Relaxed structures from a DFT study of vanadium (V, which isn't a vacancy) on Ge's site in Ge (Fd-3m)

They can include metastable forms and reference structures, such as a clean host or a free molecule. Learned potentials proposed many of the starting structures, and made any amorphous part.

A periodic cell (Ge53V, charge +1), relaxed in r2SCAN with forces of up to 0.10 eV/Å left:
54
Lattice="8.5147 -8.5147 0 8.5147 0 8.5147 0 -8.5147 8.5147" pbc="T T T"
V 8.833 -8.196 1.205
Ge 7.817 -6.199 2.129
Ge 2.318 -0.698 2.126
Ge 4.955 -3.56 2.179
Ge 9.237 -10.626 3.515
Ge 6.397 -7.786 3.523
Ge 3.522 -4.989 3.567
Ge 7.823 -9.203 4.94
Ge 4.913 -6.397 5.013
Ge 10.652 -6.381 4.971
Ge 2.117 -3.599 5.014
Ge 7.781 -3.54 4.992
Ge 4.975 -0.733 4.992
Ge 12.045 -10.651 6.394
Ge 6.4 -10.626 6.351
Ge 9.23 -7.798 6.385
Ge 6.376 -4.983 6.393
Ge 9.19 -13.572 6.469
Ge 3.454 -7.832 6.47
Ge 7.894 -0.624 7.71
Ge 7.807 -12.042 7.784
Ge 4.985 -9.219 7.784
Ge 10.637 -9.223 7.798
Ge 7.806 -6.39 7.797
Ge 13.474 -6.388 7.796
Ge 4.917 -3.596 7.79
Ge 10.644 -3.557 7.797
Ge 1.798 -6.708 8.063
Ge 11.964 -13.578 9.194
Ge 6.341 -13.423 9.182
Ge 3.608 -10.688 9.182
Ge 9.224 -10.642 9.228
Ge 14.916 -10.631 9.172
Ge 6.388 -7.803 9.228
Ge 12.059 -7.802 9.22
Ge 9.228 -4.971 9.219
Ge 10.668 -12.054 10.618
Ge 7.807 -9.221 10.634
Ge 13.5 -9.218 10.607
Ge 4.974 -6.361 10.618
Ge 10.635 -6.394 10.635
Ge 7.81 -3.533 10.606
Ge 14.909 -13.458 12.037
Ge 12.086 -10.632 12.037
Ge 12.135 -16.281 12.105
Ge 9.268 -13.412 12.106
Ge 6.394 -10.636 12.069
Ge 9.22 -7.809 12.067
Ge 13.492 -12.051 13.458
Ge 10.659 -9.228 13.456
Ge 7.799 -6.371 13.455
Ge 14.89 -16.294 14.868
Ge 12.079 -13.468 14.889
Ge 9.256 -10.658 14.868

A periodic cell (Ge53V, charge +1, net moment 4 μB), relaxed in r2SCAN with forces of up to 0.12 eV/Å left:
54
Lattice="8.5147 -8.5147 0 8.5147 0 8.5147 0 -8.5147 8.5147" pbc="T T T"
Ge 7.63 -6.207 2.239
Ge 4.965 -3.545 2.157
Ge 2.269 -0.848 2.194
Ge 9.226 -10.69 3.544
Ge 3.536 -4.977 3.547
Ge 6.332 -7.816 3.554
Ge 7.819 -9.217 4.933
Ge 10.646 -6.402 4.933
Ge 4.927 -6.393 5.002
Ge 2.122 -3.582 4.999
Ge 7.814 -3.513 4.998
Ge 5.008 -0.702 4.998
Ge 6.393 -10.638 6.33
Ge 9.237 -13.52 6.407
Ge 12.067 -10.643 6.364
Ge 3.507 -7.799 6.41
Ge 9.227 -7.803 6.359
Ge 6.386 -4.966 6.365
Ge 7.817 -12.043 7.769
Ge 4.984 -9.22 7.772
Ge 10.647 -9.223 7.787
Ge 7.808 -6.387 7.788
Ge 13.466 -6.392 7.771
Ge 10.641 -3.567 7.772
Ge 4.968 -3.55 7.788
Ge 2.008 -6.507 7.893
Ge 7.921 -0.596 7.885
Ge 12.041 -13.507 9.132
Ge 14.926 -10.623 9.134
Ge 6.345 -13.434 9.153
Ge 3.588 -10.683 9.16
Ge 9.221 -10.635 9.2
Ge 6.39 -7.809 9.2
Ge 12.059 -7.797 9.203
Ge 9.229 -4.969 9.202
V 9.194 -16.306 9.59
Ge 10.666 -12.063 10.599
Ge 7.81 -9.219 10.642
Ge 13.49 -9.24 10.602
Ge 4.961 -6.372 10.608
Ge 10.639 -6.39 10.643
Ge 7.792 -3.541 10.609
Ge 14.908 -13.486 12.02
Ge 12.062 -10.635 12.021
Ge 12.114 -16.324 12.058
Ge 9.25 -13.429 12.064
Ge 6.4 -10.632 12.061
Ge 9.224 -7.803 12.059
Ge 13.484 -12.062 13.445
Ge 10.653 -9.231 13.479
Ge 7.798 -6.376 13.482
Ge 12.061 -13.485 14.847
Ge 14.939 -16.325 14.922
Ge 9.222 -10.605 14.923

A periodic cell (Ge53V, charge +1, net moment 2 μB), relaxed in r2SCAN:
54
Lattice="8.5147 -8.5147 0 8.5147 0 8.5147 0 -8.5147 8.5147" pbc="T T T"
Ge 4.969 -3.545 2.141
Ge 7.739 -6.305 2.17
Ge 2.208 -0.773 2.17
Ge 9.239 -10.66 3.543
Ge 6.367 -7.786 3.543
Ge 3.542 -4.969 3.538
Ge 7.806 -9.22 4.956
Ge 4.942 -6.394 4.997
Ge 10.651 -6.382 4.958
Ge 2.119 -3.568 4.999
Ge 7.813 -3.532 4.995
Ge 4.989 -0.702 4.995
Ge 9.238 -13.505 6.389
Ge 6.388 -10.639 6.352
Ge 12.065 -10.644 6.367
Ge 3.524 -7.791 6.39
Ge 9.228 -7.801 6.357
Ge 6.382 -4.967 6.367
Ge 7.8 -12.061 7.788
Ge 4.966 -9.228 7.791
Ge 10.643 -9.219 7.807
Ge 7.809 -6.387 7.807
Ge 13.487 -6.378 7.791
Ge 4.96 -3.554 7.813
Ge 10.651 -3.544 7.79
Ge 7.848 -0.671 7.829
Ge 2.067 -6.445 7.854
Ge 6.367 -13.457 9.204
Ge 12.046 -13.497 9.163
Ge 3.57 -10.662 9.205
Ge 9.221 -10.649 9.198
Ge 14.908 -10.638 9.157
Ge 6.38 -7.808 9.199
Ge 12.072 -7.797 9.199
Ge 9.231 -4.957 9.198
V 9.203 -16.339 9.402
Ge 10.65 -12.068 10.633
Ge 7.807 -9.223 10.643
Ge 13.496 -9.224 10.631
Ge 4.959 -6.381 10.633
Ge 10.643 -6.385 10.645
Ge 7.804 -3.534 10.632
Ge 14.906 -13.48 12.027
Ge 12.065 -10.636 12.026
Ge 9.225 -7.804 12.048
Ge 12.088 -16.329 12.063
Ge 9.22 -13.459 12.062
Ge 6.395 -10.637 12.056
Ge 13.484 -12.059 13.459
Ge 10.652 -9.229 13.48
Ge 7.8 -6.378 13.48
Ge 14.922 -16.331 14.901
Ge 12.069 -13.476 14.874
Ge 9.214 -10.625 14.899

A periodic cell (Ge53V, charge -1, net moment 2 μB), relaxed in r2SCAN:
54
Lattice="8.5147 -8.5147 0 8.5147 0 8.5147 0 -8.5147 8.5147" pbc="T T T"
Ge 4.968 -3.548 2.123
Ge 7.779 -6.35 2.152
Ge 2.164 -0.741 2.154
Ge 9.237 -10.655 3.557
Ge 6.375 -7.788 3.557
Ge 3.547 -4.967 3.552
Ge 7.808 -9.22 4.952
Ge 4.952 -6.396 4.972
Ge 10.644 -6.387 4.954
Ge 2.118 -3.562 4.974
Ge 7.815 -3.534 4.972
Ge 4.981 -0.7 4.972
Ge 9.239 -13.49 6.393
Ge 6.388 -10.64 6.375
Ge 12.064 -10.643 6.379
Ge 3.538 -7.787 6.391
Ge 9.225 -7.803 6.387
Ge 6.385 -4.965 6.379
Ge 7.806 -12.065 7.789
Ge 4.962 -9.223 7.787
Ge 10.646 -9.226 7.798
Ge 2.076 -6.438 7.82
Ge 7.803 -6.383 7.798
Ge 13.487 -6.385 7.79
Ge 4.966 -3.548 7.792
Ge 10.645 -3.543 7.79
Ge 7.853 -0.663 7.807
Ge 6.381 -13.474 9.224
Ge 12.051 -13.49 9.169
Ge 3.557 -10.65 9.224
Ge 9.222 -10.646 9.225
Ge 14.912 -10.633 9.168
Ge 6.379 -7.805 9.224
Ge 12.069 -7.802 9.224
Ge 9.228 -4.961 9.224
V 9.216 -16.331 9.343
Ge 10.651 -12.074 10.622
Ge 7.806 -9.22 10.637
Ge 13.502 -9.227 10.62
Ge 4.951 -6.377 10.621
Ge 10.642 -6.388 10.636
Ge 7.8 -3.531 10.621
Ge 14.903 -13.479 12.041
Ge 12.067 -10.639 12.041
Ge 12.078 -16.329 12.072
Ge 9.219 -13.466 12.072
Ge 6.388 -10.642 12.066
Ge 9.224 -7.804 12.071
Ge 13.483 -12.061 13.457
Ge 10.654 -9.23 13.474
Ge 7.799 -6.376 13.475
Ge 14.909 -16.331 14.903
Ge 12.065 -13.48 14.891
Ge 9.215 -10.636 14.903

A periodic cell (Ge53V, charge -3, net moment 2 μB), relaxed in r2SCAN with forces of up to 0.16 eV/Å left:
54
Lattice="8.5147 -8.5147 0 8.5147 0 8.5147 0 -8.5147 8.5147" pbc="T T T"
Ge 4.974 -3.539 1.965
Ge 8.029 -6.619 2.094
Ge 1.897 -0.48 2.095
Ge 9.247 -10.587 3.545
Ge 6.443 -7.786 3.545
Ge 3.595 -4.921 3.51
Ge 4.993 -6.375 4.901
Ge 7.8 -3.559 4.927
Ge 2.137 -3.529 4.905
Ge 4.947 -0.716 4.923
Ge 7.776 -9.255 4.995
Ge 10.665 -6.362 5.004
Ge 9.28 -13.44 6.361
Ge 12.062 -10.655 6.385
Ge 9.219 -7.811 6.402
Ge 3.599 -7.748 6.355
Ge 6.376 -4.964 6.384
Ge 6.37 -10.663 6.451
Ge 2.226 -6.302 7.747
Ge 7.799 -12.119 7.821
Ge 4.916 -9.23 7.816
Ge 10.644 -9.234 7.816
Ge 7.796 -6.383 7.815
Ge 13.528 -6.384 7.812
Ge 4.965 -3.55 7.816
Ge 10.647 -3.496 7.816
Ge 7.758 -0.746 7.818
V 9.258 -16.283 8.968
Ge 12.084 -13.46 9.217
Ge 9.217 -10.666 9.24
Ge 14.881 -10.661 9.207
Ge 6.365 -7.811 9.239
Ge 12.08 -7.804 9.233
Ge 9.227 -4.949 9.233
Ge 6.496 -13.608 9.326
Ge 3.425 -10.528 9.327
Ge 10.652 -6.378 10.649
Ge 10.633 -12.093 10.663
Ge 7.795 -9.233 10.655
Ge 13.508 -9.223 10.655
Ge 4.938 -6.392 10.662
Ge 7.808 -3.52 10.654
Ge 6.342 -10.685 12.038
Ge 12.002 -16.34 12.071
Ge 9.198 -13.542 12.072
Ge 14.905 -13.484 12.073
Ge 12.058 -10.641 12.072
Ge 9.226 -7.804 12.078
Ge 13.48 -12.064 13.494
Ge 10.646 -9.221 13.509
Ge 7.806 -6.387 13.509
Ge 14.873 -16.373 14.89
Ge 9.173 -10.663 14.895
Ge 12.075 -13.466 14.961

A periodic cell (Ge53V, charge -2, net moment 3 μB), relaxed in r2SCAN:
54
Lattice="8.5147 -8.5147 0 8.5147 0 8.5147 0 -8.5147 8.5147" pbc="T T T"
Ge 7.845 -6.442 2.081
Ge 4.966 -3.548 2.107
Ge 2.072 -0.668 2.081
Ge 9.258 -10.63 3.535
Ge 6.397 -7.769 3.535
Ge 3.553 -4.961 3.559
Ge 7.803 -9.225 4.93
Ge 10.643 -6.387 4.937
Ge 4.966 -6.397 4.957
Ge 2.115 -3.549 4.958
Ge 7.821 -3.545 4.965
Ge 4.969 -0.695 4.965
Ge 9.264 -13.471 6.396
Ge 12.068 -10.653 6.383
Ge 6.395 -10.634 6.382
Ge 3.561 -7.764 6.393
Ge 9.222 -7.807 6.375
Ge 6.376 -4.962 6.383
Ge 7.802 -12.072 7.795
Ge 4.957 -9.227 7.795
Ge 10.645 -9.226 7.796
Ge 7.803 -6.384 7.797
Ge 13.491 -6.382 7.794
Ge 2.172 -6.348 7.81
Ge 4.963 -3.551 7.809
Ge 10.646 -3.539 7.795
Ge 7.799 -0.713 7.86
V 9.25 -16.292 9.152
Ge 6.4 -13.497 9.247
Ge 12.08 -13.465 9.204
Ge 14.885 -10.657 9.192
Ge 3.531 -10.629 9.247
Ge 9.223 -10.649 9.23
Ge 6.379 -7.806 9.23
Ge 12.072 -7.806 9.229
Ge 9.223 -4.958 9.231
Ge 10.643 -12.079 10.643
Ge 7.805 -9.223 10.648
Ge 13.503 -9.229 10.639
Ge 4.949 -6.387 10.643
Ge 10.643 -6.388 10.646
Ge 7.8 -3.526 10.639
Ge 9.188 -13.501 12.049
Ge 12.044 -16.358 12.051
Ge 14.907 -13.487 12.062
Ge 6.38 -10.649 12.074
Ge 12.057 -10.636 12.062
Ge 9.225 -7.804 12.088
Ge 13.482 -12.062 13.473
Ge 10.647 -9.226 13.508
Ge 7.802 -6.383 13.508
Ge 14.903 -16.358 14.923
Ge 12.056 -13.488 14.896
Ge 9.188 -10.64 14.924

A periodic cell (Ge53V, net moment 1 μB), relaxed in r2SCAN with forces of up to 0.21 eV/Å left:
54
Lattice="8.5147 -8.5147 0 8.5147 0 8.5147 0 -8.5147 8.5147" pbc="T T T"
Ge 4.959 -3.555 2.128
Ge 7.77 -6.346 2.158
Ge 2.166 -0.749 2.16
Ge 3.538 -4.976 3.549
Ge 9.236 -10.659 3.555
Ge 6.372 -7.79 3.553
Ge 7.8 -9.226 4.963
Ge 4.94 -6.405 4.992
Ge 10.633 -6.399 4.962
Ge 2.107 -3.575 4.995
Ge 7.811 -3.539 4.993
Ge 4.975 -0.704 4.992
Ge 9.236 -13.509 6.41
Ge 12.057 -10.654 6.381
Ge 6.377 -10.647 6.373
Ge 3.521 -7.79 6.408
Ge 9.216 -7.812 6.386
Ge 6.375 -4.972 6.381
Ge 7.795 -12.07 7.8
Ge 4.955 -9.232 7.8
Ge 10.636 -9.235 7.813
Ge 7.794 -6.394 7.813
Ge 13.477 -6.392 7.807
Ge 4.951 -3.564 7.816
Ge 10.637 -3.555 7.806
Ge 7.824 -0.69 7.837
Ge 2.066 -6.449 7.861
Ge 6.375 -13.482 9.229
Ge 12.038 -13.504 9.179
Ge 3.546 -10.656 9.228
Ge 9.214 -10.658 9.225
Ge 14.893 -10.652 9.18
Ge 6.369 -7.814 9.225
Ge 12.062 -7.814 9.224
Ge 9.214 -4.968 9.224
V 9.183 -16.363 9.358
Ge 10.645 -12.081 10.64
Ge 13.491 -9.235 10.643
Ge 4.947 -6.384 10.641
Ge 10.632 -6.397 10.649
Ge 7.793 -3.54 10.645
Ge 7.798 -9.23 10.652
Ge 12.07 -16.339 12.071
Ge 9.207 -13.473 12.072
Ge 14.897 -13.49 12.054
Ge 6.379 -10.65 12.069
Ge 12.053 -10.643 12.052
Ge 9.216 -7.812 12.073
Ge 13.471 -12.071 13.473
Ge 10.641 -9.234 13.497
Ge 7.793 -6.389 13.497
Ge 14.905 -16.344 14.918
Ge 12.053 -13.493 14.893
Ge 9.202 -10.638 14.919

A periodic cell (Ge53V, net moment 5 μB), relaxed in r2SCAN with forces of up to 0.12 eV/Å left:
54
Lattice="8.5147 -8.5147 0 8.5147 0 8.5147 0 -8.5147 8.5147" pbc="T T T"
Ge 2.033 -0.625 2.033
Ge 4.929 -3.531 2.136
Ge 7.55 -6.299 2.408
Ge 9.26 -10.626 3.505
Ge 6.285 -7.916 3.637
Ge 3.538 -4.981 3.551
Ge 7.819 -9.281 4.977
Ge 4.927 -6.405 4.999
Ge 10.665 -6.426 4.967
Ge 2.121 -3.554 4.957
Ge 7.811 -3.541 4.994
Ge 4.974 -0.717 4.972
Ge 9.262 -13.496 6.378
Ge 6.389 -10.683 6.396
Ge 12.067 -10.663 6.374
Ge 3.547 -7.822 6.384
Ge 9.218 -7.824 6.38
Ge 6.385 -4.988 6.379
Ge 7.824 -12.1 7.811
Ge 4.964 -9.253 7.803
Ge 10.645 -9.248 7.803
Ge 2.16 -6.429 7.789
Ge 7.806 -6.408 7.81
Ge 13.479 -6.424 7.801
Ge 4.989 -3.557 7.804
Ge 10.645 -3.566 7.799
Ge 7.9 -0.625 7.908
Ge 6.353 -13.489 9.224
Ge 12.079 -13.504 9.163
Ge 9.223 -10.662 9.227
Ge 3.504 -10.626 9.228
Ge 14.931 -10.632 9.159
Ge 6.375 -7.823 9.219
Ge 12.053 -7.821 9.23
Ge 9.217 -4.973 9.222
V 9.087 -16.01 9.358
Ge 10.661 -12.1 10.617
Ge 13.47 -9.284 10.617
Ge 7.807 -9.235 10.65
Ge 4.958 -6.397 10.646
Ge 7.799 -3.541 10.642
Ge 10.631 -6.404 10.653
Ge 12.045 -16.37 12.03
Ge 14.909 -13.498 12.047
Ge 9.253 -13.488 12.085
Ge 6.385 -10.655 12.062
Ge 12.05 -10.675 12.063
Ge 9.219 -7.821 12.079
Ge 13.485 -12.093 13.481
Ge 10.639 -9.254 13.497
Ge 7.798 -6.396 13.504
Ge 14.918 -16.365 14.92
Ge 12.064 -13.508 14.899
Ge 9.204 -10.629 14.943

A periodic cell (Ge53V, net moment 3 μB), relaxed in r2SCAN:
54
Lattice="8.5147 -8.5147 0 8.5147 0 8.5147 0 -8.5147 8.5147" pbc="T T T"
Ge 7.715 -6.311 2.182
Ge 4.957 -3.558 2.151
Ge 2.203 -0.801 2.182
Ge 9.225 -10.676 3.559
Ge 6.352 -7.799 3.561
Ge 3.53 -4.983 3.555
Ge 7.798 -9.23 4.959
Ge 4.932 -6.402 5.003
Ge 10.635 -6.396 4.958
Ge 2.112 -3.581 5.003
Ge 7.803 -3.536 4.998
Ge 4.981 -0.712 4.998
Ge 9.228 -13.513 6.408
Ge 12.056 -10.653 6.383
Ge 6.38 -10.647 6.374
Ge 3.513 -7.797 6.41
Ge 9.217 -7.812 6.378
Ge 6.374 -4.972 6.384
Ge 7.8 -12.065 7.795
Ge 4.961 -9.229 7.796
Ge 10.634 -9.231 7.805
Ge 7.798 -6.394 7.804
Ge 13.47 -6.396 7.795
Ge 4.955 -3.558 7.813
Ge 10.633 -3.561 7.793
Ge 7.852 -0.664 7.85
Ge 2.049 -6.461 7.868
Ge 6.354 -13.466 9.202
Ge 12.039 -13.502 9.178
Ge 3.562 -10.677 9.202
Ge 9.215 -10.651 9.224
Ge 14.902 -10.643 9.178
Ge 6.376 -7.812 9.223
Ge 12.057 -7.812 9.223
Ge 9.218 -4.972 9.223
V 9.2 -16.345 9.435
Ge 10.645 -12.073 10.633
Ge 7.799 -9.228 10.646
Ge 13.482 -9.236 10.633
Ge 4.951 -6.386 10.632
Ge 10.63 -6.399 10.645
Ge 7.79 -3.549 10.633
Ge 14.893 -13.489 12.05
Ge 12.079 -16.338 12.072
Ge 9.211 -13.466 12.071
Ge 6.385 -10.646 12.069
Ge 12.058 -10.647 12.051
Ge 9.215 -7.813 12.073
Ge 13.475 -12.069 13.469
Ge 10.644 -9.236 13.487
Ge 7.791 -6.387 13.486
Ge 14.913 -16.339 14.917
Ge 12.055 -13.491 14.886
Ge 9.207 -10.632 14.915

A periodic cell (Ge53V, charge -2, net moment 3 μB), relaxed in r2SCAN with forces of up to 0.29 eV/Å left:
54
Lattice="8.5147 -8.5147 0 8.5147 0 8.5147 0 -8.5147 8.5147" pbc="T T T"
Ge 7.843 -6.416 1.988
Ge 2.026 -0.624 1.968
Ge 4.926 -3.536 2.128
Ge 9.25 -10.612 3.505
Ge 6.369 -7.727 3.505
Ge 3.506 -4.96 3.556
Ge 7.768 -9.21 4.887
Ge 10.584 -6.398 4.911
Ge 4.907 -6.388 4.981
Ge 2.078 -3.558 4.981
Ge 7.775 -3.445 5.06
Ge 5.016 -0.684 5.055
Ge 6.35 -10.634 6.317
Ge 9.188 -13.552 6.396
Ge 12.047 -10.65 6.392
Ge 3.429 -7.792 6.394
Ge 9.17 -7.814 6.361
Ge 6.329 -4.937 6.395
Ge 7.748 -12.074 7.733
Ge 4.902 -9.238 7.729
Ge 13.46 -6.36 7.744
Ge 10.619 -3.529 7.745
Ge 10.609 -9.219 7.789
Ge 7.76 -6.378 7.788
Ge 1.685 -6.785 7.897
Ge 4.991 -3.475 7.858
Ge 8.16 -0.312 8.004
Ge 11.944 -13.555 8.963
Ge 15.033 -10.466 9.092
Ge 6.35 -13.466 9.219
Ge 9.162 -10.666 9.188
Ge 3.508 -10.633 9.216
Ge 6.311 -7.825 9.184
Ge 12.052 -7.785 9.199
Ge 9.193 -4.936 9.2
V 10.412 -15.077 10.485
Ge 10.597 -12.118 10.567
Ge 7.76 -9.22 10.611
Ge 13.512 -9.207 10.581
Ge 4.861 -6.39 10.566
Ge 10.607 -6.375 10.612
Ge 7.771 -3.474 10.584
Ge 14.847 -13.466 11.948
Ge 12.036 -10.645 11.949
Ge 9.183 -7.798 12.049
Ge 12.072 -16.446 12.079
Ge 9.059 -13.41 12.092
Ge 6.351 -10.625 12.08
Ge 13.445 -12.053 13.387
Ge 10.63 -9.255 13.416
Ge 7.727 -6.349 13.415
Ge 12.028 -13.472 14.827
Ge 14.982 -16.31 14.969
Ge 9.188 -10.517 14.973

A periodic cell (Ge127V, net moment 3 μB), relaxed in r2SCAN with forces of up to 0.11 eV/Å left:
128
Lattice="11.353 -11.353 0 11.353 0 11.353 0 -11.353 11.353" pbc="T T T"
Ge 10.619 -9.197 2.145
Ge 7.799 -6.381 2.135
Ge 4.972 -3.555 2.135
Ge 2.155 -0.736 2.146
Ge 6.38 -7.809 3.546
Ge 3.543 -4.974 3.545
Ge 12.08 -13.491 3.555
Ge 9.216 -10.623 3.555
Ge 10.646 -12.059 4.961
Ge 7.788 -9.229 4.983
Ge 13.481 -9.226 4.962
Ge 4.959 -6.394 4.973
Ge 10.646 -6.37 4.982
Ge 2.123 -3.565 4.983
Ge 7.812 -3.54 4.973
Ge 4.982 -0.707 4.982
Ge 12.062 -16.324 6.391
Ge 9.226 -13.48 6.375
Ge 14.904 -13.488 6.382
Ge 6.382 -10.642 6.391
Ge 12.063 -10.643 6.382
Ge 3.541 -7.811 6.393
Ge 9.218 -7.801 6.381
Ge 6.385 -4.968 6.379
Ge 10.639 -14.901 7.804
Ge 7.804 -12.068 7.803
Ge 13.484 -12.065 7.801
Ge 4.964 -9.235 7.81
Ge 10.641 -9.223 7.801
Ge 16.322 -9.221 7.801
Ge 2.118 -6.389 7.81
Ge 7.8 -6.386 7.812
Ge 13.486 -6.384 7.803
Ge 4.968 -3.553 7.812
Ge 10.653 -3.546 7.81
Ge 7.808 -0.702 7.809
Ge 12.081 -19.162 9.229
Ge 9.224 -16.322 9.222
Ge 14.899 -16.329 9.223
Ge 6.383 -13.482 9.223
Ge 12.064 -13.484 9.218
Ge 17.744 -13.483 9.22
Ge 3.543 -10.623 9.23
Ge 9.221 -10.643 9.217
Ge 14.903 -10.645 9.216
Ge 6.377 -7.807 9.223
Ge 12.062 -7.805 9.215
Ge 9.223 -4.963 9.22
Ge 10.643 -17.746 10.64
Ge 7.801 -14.905 10.644
Ge 13.479 -14.905 10.642
Ge 4.959 -12.063 10.64
Ge 10.643 -12.063 10.638
Ge 16.323 -12.061 10.64
Ge 7.801 -9.227 10.642
Ge 13.482 -9.225 10.637
Ge 19.165 -9.225 10.641
Ge 10.647 -6.383 10.639
Ge 16.324 -6.382 10.644
Ge 13.482 -3.542 10.641
Ge 2.112 -9.239 10.66
Ge 4.97 -6.382 10.656
Ge 7.8 -3.553 10.652
Ge 10.654 -0.698 10.655
Ge 14.901 -19.157 12.038
Ge 20.573 -13.485 12.037
V 12.059 -22 12.115
Ge 9.216 -19.151 12.069
Ge 6.386 -16.321 12.069
Ge 12.063 -16.328 12.06
Ge 17.739 -16.32 12.057
Ge 3.554 -13.491 12.07
Ge 9.223 -13.482 12.056
Ge 14.903 -13.484 12.056
Ge 6.377 -10.643 12.06
Ge 12.062 -10.644 12.058
Ge 17.745 -10.645 12.059
Ge 9.223 -7.804 12.054
Ge 14.901 -7.806 12.055
Ge 12.061 -4.961 12.059
Ge 13.484 -17.748 13.481
Ge 10.647 -14.899 13.477
Ge 16.322 -14.901 13.481
Ge 7.805 -12.06 13.475
Ge 13.485 -12.062 13.48
Ge 19.168 -12.063 13.48
Ge 4.957 -9.222 13.481
Ge 10.64 -9.224 13.479
Ge 16.318 -9.227 13.476
Ge 7.805 -6.386 13.479
Ge 13.478 -6.389 13.476
Ge 10.641 -3.539 13.48
Ge 14.908 -22.015 14.909
Ge 12.046 -19.15 14.909
Ge 17.738 -19.162 14.894
Ge 9.227 -16.314 14.898
Ge 14.896 -16.32 14.894
Ge 20.581 -16.32 14.894
Ge 6.39 -13.48 14.898
Ge 12.063 -13.48 14.899
Ge 17.741 -13.476 14.894
Ge 9.224 -10.646 14.9
Ge 14.901 -10.642 14.901
Ge 12.061 -7.808 14.899
Ge 16.319 -17.739 16.313
Ge 13.48 -14.901 16.321
Ge 19.159 -14.9 16.312
Ge 10.649 -12.058 16.325
Ge 16.321 -12.062 16.322
Ge 7.804 -9.227 16.322
Ge 13.476 -9.229 16.326
Ge 10.644 -6.386 16.322
Ge 17.742 -22.001 17.743
Ge 14.899 -19.16 17.73
Ge 20.578 -19.162 17.737
Ge 12.061 -16.317 17.743
Ge 17.739 -16.32 17.729
Ge 9.231 -13.478 17.744
Ge 14.898 -13.479 17.737
Ge 12.062 -10.644 17.752
Ge 19.157 -17.738 19.153
Ge 16.321 -14.901 19.152
Ge 13.485 -12.065 19.172
Ge 10.64 -9.221 19.171
Ge 20.579 -22.015 20.581
Ge 17.741 -19.159 20.575
Ge 14.901 -16.318 20.575
Ge 12.045 -13.479 20.583

A periodic cell (Ge127V, charge -1, net moment 2 μB), relaxed in r2SCAN:
128
Lattice="11.353 -11.353 0 11.353 0 11.353 0 -11.353 11.353" pbc="T T T"
Ge 10.641 -9.223 2.132
Ge 7.797 -6.378 2.123
Ge 4.975 -3.556 2.123
Ge 2.13 -0.711 2.13
Ge 6.388 -7.805 3.546
Ge 3.547 -4.964 3.546
Ge 12.085 -13.486 3.55
Ge 9.219 -10.621 3.55
Ge 10.643 -12.064 4.951
Ge 7.795 -9.232 4.975
Ge 13.483 -9.224 4.95
Ge 4.964 -6.39 4.962
Ge 10.651 -6.376 4.973
Ge 2.121 -3.559 4.975
Ge 7.81 -3.544 4.963
Ge 4.978 -0.703 4.974
Ge 12.062 -16.326 6.388
Ge 9.227 -13.478 6.377
Ge 14.903 -13.484 6.378
Ge 6.379 -10.643 6.387
Ge 12.063 -10.643 6.369
Ge 3.546 -7.806 6.385
Ge 9.222 -7.802 6.378
Ge 6.386 -4.967 6.377
Ge 10.64 -14.903 7.801
Ge 7.803 -12.066 7.8
Ge 13.482 -12.061 7.795
Ge 4.967 -9.23 7.803
Ge 10.646 -9.226 7.795
Ge 16.324 -9.219 7.802
Ge 2.123 -6.387 7.802
Ge 7.804 -6.387 7.801
Ge 13.488 -6.382 7.801
Ge 4.967 -3.549 7.801
Ge 10.649 -3.55 7.802
Ge 7.805 -0.704 7.801
Ge 12.079 -19.159 9.222
Ge 9.229 -16.327 9.225
Ge 14.901 -16.323 9.22
Ge 6.378 -13.476 9.224
Ge 12.065 -13.483 9.216
Ge 17.742 -13.483 9.219
Ge 3.546 -10.627 9.222
Ge 9.221 -10.64 9.216
Ge 14.904 -10.645 9.216
Ge 6.383 -7.804 9.22
Ge 12.061 -7.802 9.216
Ge 9.222 -4.964 9.219
Ge 10.642 -17.754 10.645
Ge 7.801 -14.904 10.633
Ge 13.477 -14.908 10.641
Ge 4.952 -12.064 10.645
Ge 10.642 -12.064 10.635
Ge 16.328 -12.059 10.641
Ge 2.125 -9.228 10.646
Ge 7.799 -9.229 10.642
Ge 13.484 -9.223 10.636
Ge 19.175 -9.223 10.645
Ge 4.97 -6.384 10.646
Ge 10.649 -6.379 10.641
Ge 16.325 -6.382 10.634
Ge 7.803 -3.552 10.647
Ge 13.484 -3.532 10.644
Ge 10.647 -0.707 10.643
Ge 14.9 -19.156 12.044
Ge 20.576 -13.481 12.044
V 12.061 -21.997 12.072
Ge 9.221 -19.155 12.087
Ge 6.386 -16.319 12.061
Ge 12.058 -16.329 12.062
Ge 17.738 -16.32 12.055
Ge 3.551 -13.484 12.086
Ge 9.22 -13.484 12.054
Ge 14.902 -13.483 12.05
Ge 6.376 -10.646 12.062
Ge 12.063 -10.643 12.055
Ge 17.749 -10.639 12.061
Ge 9.223 -7.803 12.05
Ge 14.905 -7.802 12.055
Ge 12.065 -4.956 12.061
Ge 13.48 -17.75 13.482
Ge 10.642 -14.902 13.477
Ge 16.321 -14.901 13.476
Ge 7.804 -12.064 13.477
Ge 13.485 -12.065 13.476
Ge 19.169 -12.061 13.482
Ge 4.955 -9.226 13.482
Ge 10.642 -9.222 13.475
Ge 16.322 -9.224 13.478
Ge 7.805 -6.386 13.476
Ge 13.484 -6.385 13.476
Ge 10.645 -3.537 13.482
Ge 14.905 -22.019 14.903
Ge 12.04 -19.154 14.902
Ge 17.737 -19.161 14.89
Ge 9.224 -16.322 14.899
Ge 14.898 -16.321 14.89
Ge 20.58 -16.317 14.891
Ge 6.384 -13.481 14.899
Ge 12.061 -13.482 14.896
Ge 17.741 -13.478 14.891
Ge 9.224 -10.644 14.895
Ge 14.901 -10.641 14.897
Ge 12.064 -7.803 14.896
Ge 16.32 -17.741 16.312
Ge 13.484 -14.902 16.316
Ge 19.16 -14.9 16.313
Ge 10.645 -12.061 16.317
Ge 16.321 -12.065 16.316
Ge 7.805 -9.223 16.316
Ge 13.479 -9.227 16.319
Ge 10.641 -6.386 16.316
Ge 17.744 -21.996 17.74
Ge 14.898 -19.161 17.73
Ge 20.581 -19.162 17.737
Ge 12.062 -16.314 17.739
Ge 17.739 -16.32 17.73
Ge 9.227 -13.48 17.739
Ge 14.896 -13.478 17.736
Ge 12.061 -10.644 17.742
Ge 19.16 -17.739 19.152
Ge 16.321 -14.9 19.152
Ge 13.483 -12.063 19.164
Ge 10.643 -9.223 19.164
Ge 20.578 -22.013 20.573
Ge 17.749 -19.161 20.578
Ge 14.898 -16.31 20.578
Ge 12.046 -13.48 20.573
